Tetragonal Ti3FeRh2 from first principles

The starting structure is a calculated one from the Alexandria database (agm003435970).

Structure relaxed by r2SCAN in our DFT code. Also run on that structure: the hybrid HSE06 (our DFT code). Relaxed separately: PBEsol (our DFT code) and the machine-learned potential MACE-MPA-0.

Computing times, on virtual CPUs of a shared AMD EPYC server
Method | k-points | One run
r2SCAN (our DFT code) | 12×12×4 | 30 s on 1 CPU
r2SCAN (VASP) | 12×12×4 | not given
PBEsol (our DFT code) | 12×12×4 | 28 s on 1 CPU
r2SCAN+rVV10 (our DFT code) | 12×12×4 | 56 s on 1 CPU
rMS-RPBEl (VASP) | 12×12×4 | not given
HSE06 (our DFT code) | 11×11×4 | 33 s on 6 CPUs
HISS (our DFT code) | 11×11×4 | 68 s on 6 CPUs
MACE-MPA-0 | n/a | under 1 s on 1 CPU
One run is the wall time to compute the 6-atom cell from scratch, at fixed geometry with those k-points, plus any analysis of its bands, orbitals and charges, which differs between methods.

The properties listed below are for a state with no moment on Fe. HSE06 tends to make a metal's bands too wide and its moments too large, so a GGA is often nearer to measurement. The density of states is a broadened average over interpolated bands, and can be 20% or more from the value at the Fermi level itself.

Property | r2SCAN | HSE06 | PBEsol | MACE-MPA-0
Formation energy (eV/atom) | −0.606 | n/a | −0.657 | −0.646
Volume per atom (Å³) | 14.05 | n/a | 13.77 | 14.36
Bulk modulus (GPa) | n/a | n/a | 209 | 170
Density of states at E_F (states/eV per atom) | 0.81 | 0.51 | 0.91 | n/a
Shear modulus (GPa) | n/a | n/a | 67 | 48
Debye temperature from elasticity (K) | n/a | n/a | 401 | 344
Highest phonon at Γ (cm⁻¹) | n/a | n/a | 307 | 286

It has no band gap in r2SCAN, and the states at the Fermi level are mainly Ti d and Rh d. It has none in HSE06 or HISS either.

At 0 K, PBEsol finds no imaginary vibration at the zone centre.

The crystal is tetragonal (P4/mmm). Its primitive cell in POSCAR format:
Ti3FeRh2
1.0
2.9388 0 0
0 2.9388 0
0 0 9.7635
Ti Fe Rh
3 1 2
Direct
0 0 0
0 0 0.3477
0 0 0.6523
0.5 0.5 0.5
0.5 0.5 0.1813
0.5 0.5 0.8187